Relaxed structures: Fe7Co3PdNi3

In Fe7Co3PdNi3, every Co atom was replaced by Ru, Rh or Ir. Each began in the structure of Fe7Co3PdNi3, and the atoms and the lattice relaxed within its symmetry.

Fe7Ru3PdNi3 (P4mm), spin-polarized, relaxed in r2SCAN (doubtful):
{"group": "P4mm", "cell": {"a": 2.601, "c": 25.428}, "sites": [["Fe", "1a", 0, 0, 0.002], ["Fe", "1a", 0, 0, 0.1553], ["Fe", "1a", 0, 0, 0.2892], ["Fe", "1a", 0, 0, 0.4228], ["Fe", "1a", 0, 0, 0.5718], ["Fe", "1a", 0, 0, 0.7052], ["Fe", "1a", 0, 0, 0.8537], ["Ni", "1b", 0.5, 0.5, 0.2222], ["Ni", "1b", 0.5, 0.5, 0.356], ["Ni", "1b", 0.5, 0.5, 0.6384], ["Pd", "1b", 0.5, 0.5, 0.0789], ["Ru", "1b", 0.5, 0.5, 0.4972], ["Ru", "1b", 0.5, 0.5, 0.78], ["Ru", "1b", 0.5, 0.5, 0.9272]]}

Fe7Rh3PdNi3 (P4mm), spin-polarized, relaxed in r2SCAN (doubtful):
{"group": "P4mm", "cell": {"a": 2.754, "c": 23.393}, "sites": [["Fe", "1a", 0, 0, 0.1551], ["Fe", "1a", 0, 0, 0.2907], ["Fe", "1a", 0, 0, 0.4256], ["Fe", "1a", 0, 0, 0.5712], ["Fe", "1a", 0, 0, 0.7063], ["Fe", "1a", 0, 0, 0.8522], ["Fe", "1a", 0, 0, 0.9982], ["Ni", "1b", 0.5, 0.5, 0.2249], ["Ni", "1b", 0.5, 0.5, 0.3583], ["Ni", "1b", 0.5, 0.5, 0.6386], ["Pd", "1b", 0.5, 0.5, 0.0764], ["Rh", "1b", 0.5, 0.5, 0.4983], ["Rh", "1b", 0.5, 0.5, 0.7789], ["Rh", "1b", 0.5, 0.5, 0.9252]]}

Fe7Ir3PdNi3 (P4mm), spin-polarized, relaxed in r2SCAN (doubtful):
{"group": "P4mm", "cell": {"a": 2.683, "c": 24.571}, "sites": [["Fe", "1a", 0, 0, 0.0021], ["Fe", "1a", 0, 0, 0.156], ["Fe", "1a", 0, 0, 0.2898], ["Fe", "1a", 0, 0, 0.4232], ["Fe", "1a", 0, 0, 0.5711], ["Fe", "1a", 0, 0, 0.7045], ["Fe", "1a", 0, 0, 0.8532], ["Ir", "1b", 0.5, 0.5, 0.4972], ["Ir", "1b", 0.5, 0.5, 0.7787], ["Ir", "1b", 0.5, 0.5, 0.9272], ["Ni", "1b", 0.5, 0.5, 0.2233], ["Ni", "1b", 0.5, 0.5, 0.3566], ["Ni", "1b", 0.5, 0.5, 0.6376], ["Pd", "1b", 0.5, 0.5, 0.0795]]}

Fe7Rh3PdNi3 (P4mm), held on the lattice of Fe7Co3PdNi3, spin-polarized, relaxed in PBEsol:
{"group": "P4mm", "cell": {"a": 2.582, "c": 23.588}, "sites": [["Fe", "1a", 0, 0, 0.001], ["Fe", "1a", 0, 0, 0.1552], ["Fe", "1a", 0, 0, 0.2893], ["Fe", "1a", 0, 0, 0.4233], ["Fe", "1a", 0, 0, 0.5719], ["Fe", "1a", 0, 0, 0.7058], ["Fe", "1a", 0, 0, 0.8535], ["Ni", "1b", 0.5, 0.5, 0.2223], ["Ni", "1b", 0.5, 0.5, 0.3563], ["Ni", "1b", 0.5, 0.5, 0.6388], ["Pd", "1b", 0.5, 0.5, 0.078], ["Rh", "1b", 0.5, 0.5, 0.4977], ["Rh", "1b", 0.5, 0.5, 0.7809], ["Rh", "1b", 0.5, 0.5, 0.9261]]}

Fe7Rh3PdNi3 (P4mm), held on the lattice of Fe7Co3PdNi3, spin-polarized, relaxed in r2SCAN (doubtful):
{"group": "P4mm", "cell": {"a": 2.716, "c": 22.333}, "sites": [["Fe", "1a", 0, 0, 0.0007], ["Fe", "1a", 0, 0, 0.1577], ["Fe", "1a", 0, 0, 0.2905], ["Fe", "1a", 0, 0, 0.4229], ["Fe", "1a", 0, 0, 0.5706], ["Fe", "1a", 0, 0, 0.7047], ["Fe", "1a", 0, 0, 0.8526], ["Ni", "1b", 0.5, 0.5, 0.2267], ["Ni", "1b", 0.5, 0.5, 0.3559], ["Ni", "1b", 0.5, 0.5, 0.6376], ["Pd", "1b", 0.5, 0.5, 0.0792], ["Rh", "1b", 0.5, 0.5, 0.4966], ["Rh", "1b", 0.5, 0.5, 0.7783], ["Rh", "1b", 0.5, 0.5, 0.926]]}
